Relaxed structures from a DFT study of P on C's site in SiC (F-43m)

They can include metastable forms and reference structures, such as a clean host or a free molecule. Learned potentials proposed many of the starting structures, and made any amorphous part.

A periodic cell (C35PSi36, charge +1), relaxed in r2SCAN:
72
Lattice="0 -4.3567 8.7134 8.7134 0 4.3567 -4.3567 8.7134 0" pbc="T T T"
P 1.09 1.09 1.089
C -1.126 3.31 1.086
Si -2.209 4.388 2.185
Si 0.026 6.504 2.181
Si 2.33 -0.149 2.329
Si -0.148 2.332 2.326
C 1.085 -1.124 3.308
C -1.122 1.092 3.307
C 3.308 1.094 3.304
C 1.092 3.307 3.3
C -1.09 5.445 3.276
C 3.265 5.44 3.263
C 1.091 7.617 3.266
Si 0 0.005 4.369
Si 4.39 0 4.382
Si 2.182 2.189 4.363
Si 6.525 2.184 4.358
Si -0.005 4.376 4.387
Si 4.354 4.359 4.356
Si -2.176 6.511 4.389
Si 2.161 6.506 4.351
C 3.275 -1.087 5.447
C 1.088 1.106 5.433
C 3.271 3.272 5.447
C 5.43 5.46 5.445
C 3.229 7.592 5.449
C 5.46 1.097 5.46
C -1.093 3.27 5.453
C -3.273 5.433 5.46
C 1.094 5.442 5.451
Si -0.003 -2.178 6.524
Si 2.185 0.033 6.506
Si 6.534 0.007 6.54
Si -0.002 2.183 6.535
Si 4.36 2.189 6.537
Si -2.183 4.353 6.534
Si 2.182 4.355 6.539
Si 0.03 6.542 6.517
Si 4.349 6.531 6.538
C 1.087 -1.051 7.583
C 5.453 -1.084 7.622
C -1.09 1.091 7.621
C 3.274 1.093 7.618
C -3.27 3.228 7.591
C 1.089 3.265 7.621
C 5.442 3.275 7.63
C -1.057 5.444 7.586
C 3.265 5.447 7.628
Si 2.327 -2.028 8.563
Si 6.535 -2.175 8.71
Si 0.001 0.013 8.709
Si 4.385 0.025 8.703
Si -2.182 2.168 8.713
Si 2.18 2.176 8.705
Si 6.512 2.189 8.741
Si 0.006 4.355 8.705
Si 4.349 4.357 8.717
C 5.433 -3.265 9.787
C 3.308 -1.055 9.801
C 7.621 -1.088 9.802
C 1.103 1.075 9.796
C 5.448 1.087 9.804
C -1.052 3.228 9.798
C 3.26 3.262 9.798
Si 4.37 -2.177 10.888
Si 2.184 0.003 10.887
Si 6.536 0 10.893
Si 4.346 2.152 10.869
Si 2.15 4.352 10.861
C 7.583 -3.264 11.943
C 5.445 -1.085 11.981
Si 4.206 4.21 12.921

A periodic cell (C71PSi72, charge +1), relaxed in r2SCAN:
144
Lattice="-8.7134 -6.535 6.535 -8.7134 -6.535 -6.535 8.7134 -6.535 6.535" pbc="T T T"
Si -6.386 -6.685 -4.206
C -7.623 -7.663 -3.228
C -5.408 -5.448 -3.227
Si -8.714 -10.894 -2.173
Si -10.884 -8.708 -2.183
Si -8.711 -6.535 -2.162
Si -6.53 -8.747 -2.144
Si -4.324 -6.544 -2.145
C -9.806 -11.979 -1.087
C -5.443 -11.982 -1.086
C -11.973 -9.796 -1.096
C -7.625 -9.818 -1.073
C -3.265 -9.804 -1.087
C -9.8 -7.624 -1.087
C -5.442 -7.63 -1.08
C -3.255 -5.446 -1.075
Si -13.057 -13.069 0.003
Si -8.715 -13.062 0.008
Si -10.892 -10.889 -0.002
Si -6.533 -10.899 0.008
Si -2.19 -10.894 0.002
Si -8.713 -8.718 0.005
Si -4.353 -8.717 0.007
Si 0.002 -8.697 0.001
Si -6.536 -6.54 0.006
Si -2.17 -6.533 0.007
Si -4.363 -4.364 0.002
Si -2.209 -2.212 -0.009
C -9.805 -14.157 1.09
C -11.98 -11.981 1.09
C -7.624 -11.981 1.089
C -3.268 -11.981 1.089
P 1.089 -11.981 1.089
C -9.805 -9.806 1.088
C -5.442 -9.805 1.091
C -1.126 -9.763 1.091
C -7.623 -7.63 1.09
C -3.278 -7.609 1.089
C 1.089 -7.619 1.089
C -5.453 -5.446 1.089
C -1.081 -5.445 1.089
C -3.28 -3.281 1.088
C 1.09 -3.272 1.089
C -1.126 -1.13 1.088
Si -10.891 -13.073 2.181
Si -6.533 -13.062 2.171
Si -2.191 -13.069 2.177
Si -13.057 -10.894 2.178
Si -8.715 -10.9 2.172
Si -4.356 -10.889 2.181
Si -10.894 -8.717 2.172
Si -6.534 -8.718 2.176
Si -2.209 -8.68 2.186
Si 2.177 -8.695 2.178
Si -8.712 -6.54 2.174
Si -4.363 -6.527 2.176
Si 0.001 -6.529 2.183
Si -2.171 -4.358 2.17
Si 2.178 -4.362 2.183
Si 0.003 -2.195 2.178
Si -0.148 -10.741 2.329
C -11.974 -14.167 3.275
C -3.265 -14.158 3.266
C -7.625 -14.145 3.251
C -9.804 -11.983 3.265
C -5.442 -11.98 3.265
C -1.126 -11.98 3.307
C -11.982 -9.805 3.267
C -7.622 -9.819 3.253
C -3.273 -9.795 3.275
C 1.09 -9.763 3.308
C -9.805 -7.631 3.26
C -5.446 -7.623 3.265
C -1.092 -7.616 3.274
C 3.266 -7.622 3.268
C -3.255 -5.445 3.252
C 1.089 -5.445 3.273
C -1.087 -3.269 3.267
C 3.27 -3.276 3.275
Si -6.53 -15.215 4.323
Si -8.716 -8.748 4.323
Si -6.536 -6.534 4.339
Si -4.325 -4.348 4.323
Si -10.884 -15.254 4.362
Si -8.713 -13.067 4.352
Si -4.353 -13.064 4.353
Si -10.893 -10.899 4.353
Si -6.533 -10.896 4.352
Si -2.21 -10.884 4.391
Si 2.178 -10.894 4.373
Si -4.363 -8.709 4.362
Si -0.005 -8.679 4.391
Si 4.35 -8.718 4.351
Si -2.182 -6.528 4.36
Si 2.179 -6.531 4.361
Si 4.36 -4.363 4.361
C -7.624 -16.299 5.407
C -9.8 -14.158 5.446
C -5.442 -14.152 5.439
C -7.623 -11.982 5.44
C -9.804 -9.811 5.44
C -5.446 -9.805 5.447
C 3.266 -9.803 5.447
C -7.623 -7.663 5.407
C -3.269 -7.623 5.448
C 5.439 -7.631 5.439
C -5.407 -5.445 5.406
C -3.279 -11.981 5.461
C 1.09 -11.981 5.451
C -1.092 -9.796 5.454
C 1.09 -7.608 5.461
Si -6.386 -17.276 6.384
Si -8.862 -6.686 6.385
Si -4.325 -15.215 6.527
Si -6.536 -13.066 6.53
Si -2.171 -13.063 6.538
Si -8.71 -10.897 6.53
Si -4.363 -10.895 6.544
Si 0.002 -10.888 6.54
Si -6.535 -8.73 6.536
Si -2.182 -8.711 6.542
Si 2.179 -8.708 6.537
Si 4.356 -6.537 6.532
C -5.408 -16.297 7.623
C -3.255 -14.145 7.624
C -5.454 -11.982 7.625
C -1.08 -11.981 7.624
C -3.255 -9.818 7.626
C 1.089 -9.797 7.623
C -5.408 -7.664 7.627
C 3.27 -7.622 7.622
Si -4.362 -13.069 8.706
Si -2.171 -10.9 8.712
Si 2.177 -10.887 8.707
Si -4.326 -8.747 8.722
Si -0.001 -8.709 8.71
Si 4.359 -8.71 8.707
C -3.279 -11.982 9.789
C 1.089 -11.981 9.798
C -1.087 -9.804 9.801
C 3.27 -9.797 9.794
Si -2.209 -13.079 10.858
Si 0.002 -10.893 10.875
C -1.126 -11.983 11.941

A periodic cell (C35PSi36, charge +1), relaxed in HSE06:
72
Lattice="0 -4.3567 8.7134 8.7134 0 4.3567 -4.3567 8.7134 0" pbc="T T T"
P 1.09 1.09 1.089
C -1.126 3.31 1.086
Si -2.209 4.388 2.185
Si 0.026 6.504 2.181
Si 2.33 -0.149 2.329
Si -0.148 2.332 2.326
C 1.085 -1.124 3.308
C -1.122 1.092 3.307
C 3.308 1.094 3.304
C 1.092 3.307 3.3
C -1.09 5.445 3.276
C 3.265 5.44 3.263
C 1.091 7.617 3.266
Si 0 0.005 4.369
Si 4.39 0 4.382
Si 2.182 2.189 4.363
Si 6.525 2.184 4.358
Si -0.005 4.376 4.387
Si 4.354 4.359 4.356
Si -2.176 6.511 4.389
Si 2.161 6.506 4.351
C 3.275 -1.087 5.447
C 1.088 1.106 5.433
C 3.271 3.272 5.447
C 5.43 5.46 5.445
C 3.229 7.592 5.449
C 5.46 1.097 5.46
C -1.093 3.27 5.453
C -3.273 5.433 5.46
C 1.094 5.442 5.451
Si -0.003 -2.178 6.524
Si 2.185 0.033 6.506
Si 6.534 0.007 6.54
Si -0.002 2.183 6.535
Si 4.36 2.189 6.537
Si -2.183 4.353 6.534
Si 2.182 4.355 6.539
Si 0.03 6.542 6.517
Si 4.349 6.531 6.538
C 1.087 -1.051 7.583
C 5.453 -1.084 7.622
C -1.09 1.091 7.621
C 3.274 1.093 7.618
C -3.27 3.228 7.591
C 1.089 3.265 7.621
C 5.442 3.275 7.63
C -1.057 5.444 7.586
C 3.265 5.447 7.628
Si 2.327 -2.028 8.563
Si 6.535 -2.175 8.71
Si 0.001 0.013 8.709
Si 4.385 0.025 8.703
Si -2.182 2.168 8.713
Si 2.18 2.176 8.705
Si 6.512 2.189 8.741
Si 0.006 4.355 8.705
Si 4.349 4.357 8.717
C 5.433 -3.265 9.787
C 3.308 -1.055 9.801
C 7.621 -1.088 9.802
C 1.103 1.075 9.796
C 5.448 1.087 9.804
C -1.052 3.228 9.798
C 3.26 3.262 9.798
Si 4.37 -2.177 10.888
Si 2.184 0.003 10.887
Si 6.536 0 10.893
Si 4.346 2.152 10.869
Si 2.15 4.352 10.861
C 7.583 -3.264 11.943
C 5.445 -1.085 11.981
Si 4.206 4.21 12.921

A periodic cell (C35PSi36, net moment 1 μB), relaxed in HSE06:
72
Lattice="0 -4.3567 8.7134 8.7134 0 4.3567 -4.3567 8.7134 0" pbc="T T T"
P 1.089 1.087 1.087
C -1.13 3.305 1.08
Si -2.209 4.38 2.185
Si 0.02 6.506 2.18
Si 2.333 -0.16 2.333
Si -0.154 2.334 2.328
C 1.079 -1.127 3.303
C -1.124 1.088 3.304
C 3.303 1.093 3.3
C 1.092 3.304 3.296
C -1.093 5.442 3.271
C 3.262 5.438 3.26
C 1.087 7.614 3.262
Si 6.522 2.184 4.349
Si 4.349 4.353 4.348
Si 2.159 6.509 4.344
Si -0.004 0.001 4.362
Si 4.384 -0.006 4.374
Si 2.181 2.19 4.355
Si -0.009 4.371 4.379
Si -2.177 6.514 4.38
C 3.272 -1.089 5.444
C 1.086 1.104 5.429
C -1.095 3.267 5.448
C 3.268 3.269 5.444
C 1.09 5.441 5.446
C 5.427 5.455 5.441
C 3.227 7.588 5.449
C 5.457 1.094 5.457
C -3.274 5.431 5.455
Si -0.006 -2.177 6.524
Si 2.183 0.026 6.507
Si 6.533 0.001 6.541
Si -0.005 2.184 6.535
Si 4.356 2.188 6.536
Si -2.185 4.347 6.533
Si 2.18 4.351 6.538
Si 0.025 6.543 6.517
Si 4.346 6.531 6.538
C 1.081 -1.055 7.58
C 5.449 -1.088 7.619
C -1.092 1.087 7.616
C 3.269 1.092 7.614
C -3.271 3.224 7.588
C 1.086 3.263 7.617
C 5.438 3.272 7.627
C -1.061 5.439 7.581
C 3.261 5.444 7.624
Si 2.328 -2.025 8.553
Si 6.532 -2.175 8.704
Si -0.004 0.005 8.702
Si 4.379 0.019 8.696
Si -2.184 2.167 8.706
Si 2.176 2.177 8.699
Si 6.51 2.19 8.733
Si -0.001 4.35 8.698
Si 4.344 4.353 8.711
C 5.429 -3.269 9.783
C 3.304 -1.058 9.799
C 7.618 -1.091 9.798
C 1.099 1.073 9.792
C 5.444 1.086 9.8
C -1.057 3.224 9.792
C 3.257 3.26 9.793
Si 4.364 -2.176 10.888
Si 2.182 -0.002 10.887
Si 6.534 -0.004 10.892
Si 4.342 2.155 10.869
Si 2.148 4.347 10.862
C 7.581 -3.264 11.939
C 5.442 -1.089 11.975
Si 4.197 4.201 12.911

A periodic cell (C35PSi36, charge +1), relaxed in DD-RSH-CAM:
72
Lattice="0 -4.3567 8.7134 8.7134 0 4.3567 -4.3567 8.7134 0" pbc="T T T"
P 1.09 1.09 1.089
C -1.126 3.31 1.086
Si -2.209 4.388 2.185
Si 0.026 6.504 2.181
Si 2.33 -0.149 2.329
Si -0.148 2.332 2.326
C 1.085 -1.124 3.308
C -1.122 1.092 3.307
C 3.308 1.094 3.304
C 1.092 3.307 3.3
C -1.09 5.445 3.276
C 3.265 5.44 3.263
C 1.091 7.617 3.266
Si 0 0.005 4.369
Si 4.39 0 4.382
Si 2.182 2.189 4.363
Si 6.525 2.184 4.358
Si -0.005 4.376 4.387
Si 4.354 4.359 4.356
Si -2.176 6.511 4.389
Si 2.161 6.506 4.351
C 3.275 -1.087 5.447
C 1.088 1.106 5.433
C 3.271 3.272 5.447
C 5.43 5.46 5.445
C 3.229 7.592 5.449
C 5.46 1.097 5.46
C -1.093 3.27 5.453
C -3.273 5.433 5.46
C 1.094 5.442 5.451
Si -0.003 -2.178 6.524
Si 2.185 0.033 6.506
Si 6.534 0.007 6.54
Si -0.002 2.183 6.535
Si 4.36 2.189 6.537
Si -2.183 4.353 6.534
Si 2.182 4.355 6.539
Si 0.03 6.542 6.517
Si 4.349 6.531 6.538
C 1.087 -1.051 7.583
C 5.453 -1.084 7.622
C -1.09 1.091 7.621
C 3.274 1.093 7.618
C -3.27 3.228 7.591
C 1.089 3.265 7.621
C 5.442 3.275 7.63
C -1.057 5.444 7.586
C 3.265 5.447 7.628
Si 2.327 -2.028 8.563
Si 6.535 -2.175 8.71
Si 0.001 0.013 8.709
Si 4.385 0.025 8.703
Si -2.182 2.168 8.713
Si 2.18 2.176 8.705
Si 6.512 2.189 8.741
Si 0.006 4.355 8.705
Si 4.349 4.357 8.717
C 5.433 -3.265 9.787
C 3.308 -1.055 9.801
C 7.621 -1.088 9.802
C 1.103 1.075 9.796
C 5.448 1.087 9.804
C -1.052 3.228 9.798
C 3.26 3.262 9.798
Si 4.37 -2.177 10.888
Si 2.184 0.003 10.887
Si 6.536 0 10.893
Si 4.346 2.152 10.869
Si 2.15 4.352 10.861
C 7.583 -3.264 11.943
C 5.445 -1.085 11.981
Si 4.206 4.21 12.921

A periodic cell (C35PSi36, net moment 1 μB), relaxed in DD-RSH-CAM:
72
Lattice="0 -4.3567 8.7134 8.7134 0 4.3567 -4.3567 8.7134 0" pbc="T T T"
P 1.089 1.087 1.087
C -1.13 3.305 1.08
Si -2.209 4.38 2.185
Si 0.02 6.506 2.18
Si 2.333 -0.16 2.333
Si -0.154 2.334 2.328
C 1.079 -1.127 3.303
C -1.124 1.088 3.304
C 3.303 1.093 3.3
C 1.092 3.304 3.296
C -1.093 5.442 3.271
C 3.262 5.438 3.26
C 1.087 7.614 3.262
Si 6.522 2.184 4.349
Si 4.349 4.353 4.348
Si 2.159 6.509 4.344
Si -0.004 0.001 4.362
Si 4.384 -0.006 4.374
Si 2.181 2.19 4.355
Si -0.009 4.371 4.379
Si -2.177 6.514 4.38
C 3.272 -1.089 5.444
C 1.086 1.104 5.429
C -1.095 3.267 5.448
C 3.268 3.269 5.444
C 1.09 5.441 5.446
C 5.427 5.455 5.441
C 3.227 7.588 5.449
C 5.457 1.094 5.457
C -3.274 5.431 5.455
Si -0.006 -2.177 6.524
Si 2.183 0.026 6.507
Si 6.533 0.001 6.541
Si -0.005 2.184 6.535
Si 4.356 2.188 6.536
Si -2.185 4.347 6.533
Si 2.18 4.351 6.538
Si 0.025 6.543 6.517
Si 4.346 6.531 6.538
C 1.081 -1.055 7.58
C 5.449 -1.088 7.619
C -1.092 1.087 7.616
C 3.269 1.092 7.614
C -3.271 3.224 7.588
C 1.086 3.263 7.617
C 5.438 3.272 7.627
C -1.061 5.439 7.581
C 3.261 5.444 7.624
Si 2.328 -2.025 8.553
Si 6.532 -2.175 8.704
Si -0.004 0.005 8.702
Si 4.379 0.019 8.696
Si -2.184 2.167 8.706
Si 2.176 2.177 8.699
Si 6.51 2.19 8.733
Si -0.001 4.35 8.698
Si 4.344 4.353 8.711
C 5.429 -3.269 9.783
C 3.304 -1.058 9.799
C 7.618 -1.091 9.798
C 1.099 1.073 9.792
C 5.444 1.086 9.8
C -1.057 3.224 9.792
C 3.257 3.26 9.793
Si 4.364 -2.176 10.888
Si 2.182 -0.002 10.887
Si 6.534 -0.004 10.892
Si 4.342 2.155 10.869
Si 2.148 4.347 10.862
C 7.581 -3.264 11.939
C 5.442 -1.089 11.975
Si 4.197 4.201 12.911
